Relaxed structures: ScTiAl2O6

In ScTiAl2O6, every Ti atom was replaced by Ga or In. Each began in the structure of ScTiAl2O6, and the atoms and the lattice relaxed within its symmetry.

ScInAl2O6 (R3), held on the lattice of ScTiAl2O6, relaxed in PBEsol (VASP):
{"group": "R3", "cell": {"a": 5.019, "c": 13.258}, "sites": [["Al", "3a", 0, 0, 0.3486], ["Al", "3a", 0, 0, 0.8514], ["In", "3a", 0, 0, 0.1295], ["O", "9b", 0.0606, 0.7177, 0.924], ["O", "9b", 0.0725, 0.3473, 0.4217], ["Sc", "3a", 0, 0, 0.6336]]}
